Crystal record: NiRuAl3 (Cmmm)

This crystal was built from Ru2Al3 (I4/mmm) by making a 1 + 1 superlattice of Ru and Ni (110) planes.

Method
The geometry is from r2SCAN (our DFT code, 500 eV cutoff) under symmetry constraints. Values from the hybrid HSE06 (our DFT code), the machine-learned potential PET-OMat-S and the hybrid HSE03 (our DFT code) follow a separate relaxation.

Computing times, on virtual CPUs of a shared Intel Xeon server
Method | k-points | One run
r2SCAN (our DFT code) | 7×7×7 | 2.8 min on 1 CPU
r2SCAN (VASP) | 7×7×7 | not given
LAK (VASP) | 7×7×7 | not given
HSE06 (our DFT code) | 7×7×7 | 3.1 min on 6 CPUs
HSE03 (our DFT code) | 7×7×7 | 2.8 min on 6 CPUs
PET-OMat-S | n/a | under 1 s on 1 CPU
One run is the wall time to compute the 10-atom cell from scratch, at fixed geometry with those k-points, plus any analysis of its bands, orbitals and charges, which differs between methods.

The properties listed below are for a state with no moment on Ni. HSE06 tends to make a metal's bands too wide and its moments too large, so a GGA is often nearer to measurement. HSE03 tends to make a metal's bands too wide and its moments too large, so a GGA is often nearer to measurement. HSE03 is the screened hybrid HSE with about the range that was first printed for it, which is shorter than HSE06's. The density of states is a broadened average over interpolated bands, and can be 20% or more from the value at the Fermi level itself.

Properties
Formation energy (eV/atom): r2SCAN gives −0.614, HSE06 gives −0.685, PET-OMat-S gives −0.567
Volume per atom (Å³): r2SCAN gives 13.10, HSE06 gives 13.07, PET-OMat-S gives 13.41, HSE03 gives 13.10
Density of states within 0.4 eV of E_F (states/eV per atom): r2SCAN gives 0.44, HSE06 gives 0.33, HSE03 gives 0.36

It has no band gap in r2SCAN, and the states at the Fermi level are mainly Ni d and Ru d. It has none in HSE06 or HSE03 either.

Stability
At 0 K, PET-OMat-S finds almost no stiffness against one strain.

Structure
data_NiRuAl3
_symmetry_space_group_name_H-M 'Cmmm'
_symmetry_Int_Tables_number 65
_cell_length_a 4.235
_cell_length_b 14.588
_cell_length_c 4.242
_cell_angle_alpha 90
_cell_angle_beta 90
_cell_angle_gamma 90
loop_
_atom_site_label
_atom_site_fract_x
_atom_site_fract_y
_atom_site_fract_z
Al1 0 0 0
Al2 0 0.5 0.5
Al3 0 0.1905 0
Al4 0 0.3071 0.5
Ni1 0 0.3954 0
Ru1 0 0.1015 0.5